Relaxed structures: GeSi2N4

One point defect at a time was put into GeSi2N4: N vacancy (site 4 of 4); Cu interstitial. The perfect cell has 28 atoms. Its lattice was held, and the atoms relaxed.

A neutral N vacancy (site 4 of 4) in GeSi2N4 (Cc), 28-atom cell, spin-polarized, relaxed in PBE (VASP):
27
Lattice="0 6.5775 0.0001 -4.6964 -0.0092 4.6883 4.6964 -0.0092 4.6883" pbc="T T T"
Si 1.137 4.226 1.26
Si -0.618 0.011 1.753
N -1.991 3.442 2.331
N 0.305 5.234 2.434
N -0.109 1.484 2.57
Ge 1.722 1.651 2.958
Si -1.218 2.491 3.522
Si 3.49 5.713 3.542
Si 0.63 4.907 4.146
N -2.45 1.511 4.354
N 2.358 4.713 4.383
N 4.406 0.129 4.691
N 2.048 1.825 4.745
N -0.306 3.485 4.685
N -2.686 5.09 4.727
N 0.092 6.347 5.002
Ge 3.301 3.22 5.211
Ge -1.745 0.008 5.274
Si 1.201 0.834 5.856
Si -0.632 3.262 6.411
N -2.379 3.131 6.686
N 2.359 6.415 6.72
N 0.254 1.828 6.98
N -2.02 0.158 7.085
N -0.096 4.627 7.375
Ge 1.745 4.884 7.586
Si 0.497 1.552 8.703

A neutral Cu interstitial in GeSi2N4 (Cc), 28-atom cell, relaxed in PBE (VASP):
29
Lattice="0 6.5775 0.0001 -4.6964 -0.0092 4.6883 4.6964 -0.0092 4.6883" pbc="T T T"
N 0.119 2.964 0.317
Si 1.133 4.03 1.22
Si -0.544 6.509 1.735
N -1.987 3.414 2.387
N 0.326 5.085 2.374
N -0.037 1.354 2.609
Ge 1.767 1.581 2.972
Si -1.133 2.357 3.489
Si -4.057 1.572 4.113
Si 0.745 4.962 4.088
N -2.322 1.464 4.367
N 2.435 4.742 4.363
Cu -1.489 4.445 4.622
N 4.376 0.209 4.68
N -0.058 3.308 4.691
N -3.151 5.195 4.711
N 2.106 1.812 4.753
N 0.33 6.408 4.963
Ge -1.603 0.013 5.26
Ge 3.036 3.261 5.267
Si 1.323 0.834 5.911
Si -0.55 3.161 6.479
N -2.299 3.059 6.718
N 2.445 6.377 6.742
N -1.978 0.132 7.072
N 0.357 1.782 7.065
N -0.112 4.656 7.242
Ge 1.675 4.9 7.539
Si -1.132 5.731 8.203
